Relaxed structures: Nb2IrCo3

One point defect at a time was put into Nb2IrCo3: Co vacancy; Nb vacancy. The perfect cell has 36 atoms. Its lattice was held, and the atoms relaxed.

Nb2IrCo3 (P63/mmc), relaxed in PBEsol:
{"group": "P6_3/mmc", "cell": {"a": 4.752, "c": 8.017}, "sites": [["Co", "6h", 0.1708, 0.3417, 0.75], ["Ir", "2a", 0, 0, 0], ["Nb", "4f", "1/3", "2/3", 0.075]]}

Nb2IrCo3 (P63/mmc), relaxed in r2SCAN+rVV10:
{"group": "P6_3/mmc", "cell": {"a": 4.758, "c": 8.048}, "sites": [["Co", "6h", 0.1707, 0.3414, 0.75], ["Ir", "2a", 0, 0, 0], ["Nb", "4f", "1/3", "2/3", 0.0759]]}

A neutral Co vacancy in Nb2IrCo3 (P63/mmc), 36-atom cell, spin-polarized, relaxed in r2SCAN (doubtful: the cells may be in different spin or electronic states, so their differences needn't come from the stated change):
{"group": "Amm2", "cell": {"a": 8.072, "b": 14.311, "c": 8.263}, "sites": [["Co", "2b", 0.5, 0, 0.4927], ["Co", "4d", 0, 0.078, 0.9421], ["Co", "4d", 0, 0.086, 0.4155], ["Co", "4d", 0, 0.164, 0.661], ["Co", "4d", 0, 0.2468, 0.4206], ["Co", "4e", 0.5, 0.0799, 0.7385], ["Co", "4e", 0.5, 0.0883, 0.2453], ["Co", "4e", 0.5, 0.1672, 0.0077], ["Co", "4e", 0.5, 0.2492, 0.2505], ["Ir", "4c", 0.2387, 0, 0.3152], ["Ir", "8f", 0.2475, 0.1632, 0.8361], ["Nb", "4c", 0.1818, 0, 0.665], ["Nb", "4c", 0.3201, 0, 0.9977], ["Nb", "8f", 0.1859, 0.1694, 0.1697], ["Nb", "8f", 0.3176, 0.1665, 0.5008]]}

A neutral Co vacancy in Nb2IrCo3 (P63/mmc), 36-atom cell, spin-polarized, relaxed in PBEsol:
{"group": "Amm2", "cell": {"a": 8.017, "b": 14.257, "c": 8.231}, "sites": [["Co", "2b", 0.5, 0, 0.4936], ["Co", "4d", 0, 0.0787, 0.9319], ["Co", "4d", 0, 0.0844, 0.4145], ["Co", "4d", 0, 0.162, 0.6637], ["Co", "4d", 0, 0.2478, 0.4207], ["Co", "4e", 0.5, 0.081, 0.7442], ["Co", "4e", 0.5, 0.0854, 0.2441], ["Co", "4e", 0.5, 0.1667, 0.002], ["Co", "4e", 0.5, 0.2484, 0.2468], ["Ir", "4c", 0.2451, 0, 0.3244], ["Ir", "8f", 0.2485, 0.1653, 0.8351], ["Nb", "4c", 0.1787, 0, 0.6645], ["Nb", "4c", 0.3264, 0, 0.9994], ["Nb", "8f", 0.1784, 0.1672, 0.1705], ["Nb", "8f", 0.3249, 0.1675, 0.5024]]}

A neutral Co vacancy in Nb2IrCo3 (P63/mmc), 36-atom cell, spin-polarized, relaxed in r2SCAN+rVV10 (doubtful: the cells may be in different spin or electronic states, so their differences needn't come from the stated change):
{"group": "Amm2", "cell": {"a": 8.048, "b": 14.275, "c": 8.242}, "sites": [["Co", "2b", 0.5, 0, 0.4927], ["Co", "4d", 0, 0.078, 0.9424], ["Co", "4d", 0, 0.086, 0.4154], ["Co", "4d", 0, 0.1638, 0.6611], ["Co", "4d", 0, 0.2468, 0.4208], ["Co", "4e", 0.5, 0.0798, 0.7387], ["Co", "4e", 0.5, 0.0882, 0.2453], ["Co", "4e", 0.5, 0.1673, 0.0075], ["Co", "4e", 0.5, 0.2491, 0.2502], ["Ir", "4c", 0.2387, 0, 0.3152], ["Ir", "8f", 0.2475, 0.1634, 0.8361], ["Nb", "4c", 0.1818, 0, 0.6647], ["Nb", "4c", 0.3202, 0, 0.9975], ["Nb", "8f", 0.1856, 0.1693, 0.1698], ["Nb", "8f", 0.3178, 0.1664, 0.5008]]}

A neutral Nb vacancy in Nb2IrCo3 (P63/mmc), 36-atom cell, spin-polarized, relaxed in r2SCAN (doubtful: the cells may be in different spin or electronic states, so their differences needn't come from the stated change):
{"group": "P31m", "cell": {"a": 8.263, "c": 8.072}, "sites": [["Co", "3c", 0, 0.1607, 0.2473], ["Co", "3c", 0, 0.5085, 0.7454], ["Co", "6d", 0.1611, 0.8287, 0.7536], ["Co", "6d", 0.1721, 0.5084, 0.2503], ["Ir", "3c", 0, 0.3302, 0.4981], ["Ir", "3c", 0, 0.3422, 0.999], ["Nb", "1a", 0, 0, 0.5943], ["Nb", "2b", "1/3", "2/3", 0.5669], ["Nb", "2b", "1/3", "2/3", 0.9378], ["Nb", "3c", 0, 0.6689, 0.4331], ["Nb", "3c", 0, 0.6867, 0.0597]]}

A neutral Nb vacancy in Nb2IrCo3 (P63/mmc), 36-atom cell, spin-polarized, relaxed in PBEsol:
{"group": "P31m", "cell": {"a": 8.231, "c": 8.017}, "sites": [["Co", "3c", 0, 0.1626, 0.2462], ["Co", "3c", 0, 0.5037, 0.7446], ["Co", "6d", 0.165, 0.8259, 0.7518], ["Co", "6d", 0.1707, 0.5059, 0.251], ["Ir", "3c", 0, 0.3278, 0.4993], ["Ir", "3c", 0, 0.3414, 0.999], ["Nb", "1a", 0, 0, 0.616], ["Nb", "2b", "1/3", "2/3", 0.5772], ["Nb", "2b", "1/3", "2/3", 0.9344], ["Nb", "3c", 0, 0.6668, 0.4208], ["Nb", "3c", 0, 0.6861, 0.0631]]}

A neutral Nb vacancy in Nb2IrCo3 (P63/mmc), 36-atom cell, spin-polarized, relaxed in r2SCAN+rVV10 (doubtful: the cells may be in different spin or electronic states, so their differences needn't come from the stated change):
{"group": "P31m", "cell": {"a": 8.242, "c": 8.048}, "sites": [["Co", "3c", 0, 0.1606, 0.2472], ["Co", "3c", 0, 0.5082, 0.7454], ["Co", "6d", 0.1611, 0.8284, 0.7536], ["Co", "6d", 0.172, 0.5083, 0.2504], ["Ir", "3c", 0, 0.3296, 0.4983], ["Ir", "3c", 0, 0.3419, 0.9991], ["Nb", "1a", 0, 0, 0.5956], ["Nb", "2b", "1/3", "2/3", 0.5674], ["Nb", "2b", "1/3", "2/3", 0.9374], ["Nb", "3c", 0, 0.6685, 0.4321], ["Nb", "3c", 0, 0.6866, 0.0598]]}
